Relaxed structures: ScInO3

In ScInO3, every Sc atom was replaced by Al or Ga. Each began in the structure of ScInO3, and the atoms and the lattice relaxed within its symmetry.

GaInO3 (R-3c), held on the lattice of ScInO3, relaxed in PBE (ABINIT):
{"group": "R-3c", "cell": {"a": 5.552, "c": 14.254}, "sites": [["Ga", "6b", 0, 0, 0], ["In", "6a", 0, 0, 0.25], ["O", "18e", 0, 0.3803, 0.75]]}

GaInO3 (R-3c), held on the lattice of ScInO3, relaxed in PBEsol (VASP):
{"group": "R-3c", "cell": {"a": 5.507, "c": 14.004}, "sites": [["Ga", "6b", 0, 0, 0], ["In", "6a", 0, 0, 0.25], ["O", "18e", 0, 0.3811, 0.25]]}
